Relaxed structures: LiNbO3

In LiNbO3, one Nb atom in 8 was replaced by Ti or Ta. All runs used one cell of 40 atoms, in which the atoms and the lattice relaxed.

Ta substituting for Nb in LiNbO3 (R3c), 1 in 8, relaxed in PBEsol (VASP):
{"group": "R3", "cell": {"a": 10.269, "c": 13.809}, "sites": [["Li", "3a", 0, 0, 0.2203], ["Li", "3a", 0, 0, 0.7177], ["Li", "9b", 0.1666, 0.8329, 0.5519], ["Li", "9b", 0.1666, 0.3337, 0.0517], ["Nb", "3a", 0, 0, 0.5007], ["Nb", "9b", 0.0002, 0.5001, 0.0005], ["Nb", "9b", 0.0023, 0.5019, 0.5015], ["O", "9b", 0.0231, 0.3516, 0.9359], ["O", "9b", 0.0235, 0.6722, 0.4362], ["O", "9b", 0.0235, 0.172, 0.436], ["O", "9b", 0.0245, 0.8516, 0.9361], ["O", "9b", 0.1487, 0.4765, 0.436], ["O", "9b", 0.1489, 0.6721, 0.9362], ["O", "9b", 0.1612, 0.1433, 0.6028], ["O", "9b", 0.1617, 0.0189, 0.1027], ["Ta", "3a", 0, 0, 0.0043]]}
